Relaxed structures: GaAl2N3

Biaxial strain was applied to GaAl2N3 in the (010) plane. Positive strain is tensile. The atoms and the rest of the lattice relaxed, so that the only stress is the imposed one.

GaAl2N3 (Immm), -1.5% biaxial strain in the (010) plane, relaxed in r2SCAN (VASP):
{"group": "Immm", "cell": {"a": 2.856, "b": 4.158, "c": 8.575}, "sites": [["Al", "4j", 0, 0.5, 0.3334], ["Ga", "2d", 0, 0.5, 0], ["N", "2a", 0, 0, 0], ["N", "4i", 0, 0, 0.3274]]}

GaAl2N3 (Immm), -1.5% biaxial strain in the (010) plane, relaxed in PBEsol (Quantum ESPRESSO):
{"group": "Immm", "cell": {"a": 2.863, "b": 4.164, "c": 8.593}, "sites": [["Al", "4j", 0, 0.5, 0.3335], ["Ga", "2d", 0, 0.5, 0], ["N", "2a", 0, 0, 0], ["N", "4i", 0, 0, 0.3278]]}

GaAl2N3 (Immm), -0.75% biaxial strain in the (010) plane, relaxed in r2SCAN (VASP):
{"group": "Immm", "cell": {"a": 2.878, "b": 4.129, "c": 8.64}, "sites": [["Al", "4j", 0, 0.5, 0.3332], ["Ga", "2d", 0, 0.5, 0], ["N", "2a", 0, 0, 0], ["N", "4i", 0, 0, 0.3274]]}

GaAl2N3 (Immm), -0.75% biaxial strain in the (010) plane, relaxed in PBEsol (Quantum ESPRESSO):
{"group": "Immm", "cell": {"a": 2.885, "b": 4.136, "c": 8.658}, "sites": [["Al", "4j", 0, 0.5, 0.3333], ["Ga", "2d", 0, 0.5, 0], ["N", "2a", 0, 0, 0], ["N", "4i", 0, 0, 0.3277]]}

GaAl2N3 (Immm), +0.75% biaxial strain in the (010) plane, relaxed in r2SCAN (VASP):
{"group": "Immm", "cell": {"a": 2.922, "b": 4.076, "c": 8.771}, "sites": [["Al", "4j", 0, 0.5, 0.3327], ["Ga", "2d", 0, 0.5, 0], ["N", "2a", 0, 0, 0], ["N", "4i", 0, 0, 0.3273]]}

GaAl2N3 (Immm), +0.75% biaxial strain in the (010) plane, relaxed in PBEsol (Quantum ESPRESSO):
{"group": "Immm", "cell": {"a": 2.928, "b": 4.084, "c": 8.789}, "sites": [["Al", "4j", 0, 0.5, 0.3329], ["Ga", "2d", 0, 0.5, 0], ["N", "2a", 0, 0, 0], ["N", "4i", 0, 0, 0.3276]]}

GaAl2N3 (Immm), +1.5% biaxial strain in the (010) plane, relaxed in r2SCAN (VASP):
{"group": "Immm", "cell": {"a": 2.943, "b": 4.051, "c": 8.836}, "sites": [["Al", "4j", 0, 0.5, 0.3324], ["Ga", "2d", 0, 0.5, 0], ["N", "2a", 0, 0, 0], ["N", "4i", 0, 0, 0.3272]]}

GaAl2N3 (Immm), +1.5% biaxial strain in the (010) plane, relaxed in PBEsol (Quantum ESPRESSO):
{"group": "Immm", "cell": {"a": 2.95, "b": 4.06, "c": 8.855}, "sites": [["Al", "4j", 0, 0.5, 0.3327], ["Ga", "2d", 0, 0.5, 0], ["N", "2a", 0, 0, 0], ["N", "4i", 0, 0, 0.3276]]}

GaAl2N3 (Immm), +1.5% biaxial strain in the (010) plane, other dimensions held, relaxed in r2SCAN (VASP):
{"group": "Immm", "cell": {"a": 2.943, "b": 4.102, "c": 8.836}, "sites": [["Al", "4j", 0, 0.5, 0.3326], ["Ga", "2d", 0, 0.5, 0], ["N", "2a", 0, 0, 0], ["N", "4i", 0, 0, 0.3273]]}

GaAl2N3 (Immm), +1.5% biaxial strain in the (010) plane, other dimensions held, relaxed in PBEsol (Quantum ESPRESSO):
{"group": "Immm", "cell": {"a": 2.95, "b": 4.11, "c": 8.855}, "sites": [["Al", "4j", 0, 0.5, 0.3328], ["Ga", "2d", 0, 0.5, 0], ["N", "2a", 0, 0, 0], ["N", "4i", 0, 0, 0.3276]]}
